FeZnTe2 (R3m)

This crystal was derived from MnZnTe2 (R3m) by replacing Mn by Fe.

How was it computed?
Structure relaxed by LDA in a DFT program. Also run on that structure: r2SCAN. Relaxed separately: the machine-learned potential MACE-MPA-0.

Computing times, on virtual CPUs of a shared Intel Xeon (Granite Rapids) server
Method | k-points | One run
LDA | 10×10×10 | 3.7 min on 2 CPUs
r2SCAN | 10×10×10 | 3.4 min on 2 CPUs
MACE-MPA-0 | n/a | under 1 s on 1 CPU
One run is the wall time to compute the 4-atom cell from scratch, at fixed geometry with those k-points, plus any analysis of its bands, orbitals and charges, which differs between methods.

The density of states is a broadened average over interpolated bands, and can be 20% or more from the value at the Fermi level itself. The Fermi velocity is from interpolated bands, which at times puts it 10 to 20% too low. Bulk FeZnTe2 was computed with parallel spins. At its relaxed geometry under LDA, the lower of two antiparallel starts ends about 145 meV per magnetic atom lower, so the moment, gap and stability given are not the ground state's.

Where are the atoms?
The crystal is trigonal (R3m). Its primitive cell in fractional coordinates:
a, b, c = 7.224, 7.224, 7.224 Å; α, β, γ = 33.36°, 33.36°, 33.36°
Fe 0.0014 0.0014 0.0014
Zn 0.4986 0.4986 0.4986
Te 0.8788 0.8788 0.8788
Te 0.3713 0.3713 0.3713

What does the calculation predict?
Property | LDA | MACE-MPA-0 | r2SCAN
Formation energy (eV/atom) | 0.070 | −0.105 | n/a
Spin moment per atom (μB) | 0.75 | n/a | 0.94
Volume per atom (Å³) | 25.38 | 28.69 | n/a
Bulk modulus (GPa) | n/a | 44 | n/a
Density of states at E_F (states/eV per atom) | 1.42 | n/a | 1.48
Mean Fermi velocity (10⁵ m/s) | 1.7 | n/a | 1.2

It has no band gap in LDA, and the states at the Fermi level are mainly Fe d.

What is known of its stability?
At 0 K, MACE-MPA-0 finds no imaginary vibration in a supercell of 32 atoms. In LDA it is unstable against its elements.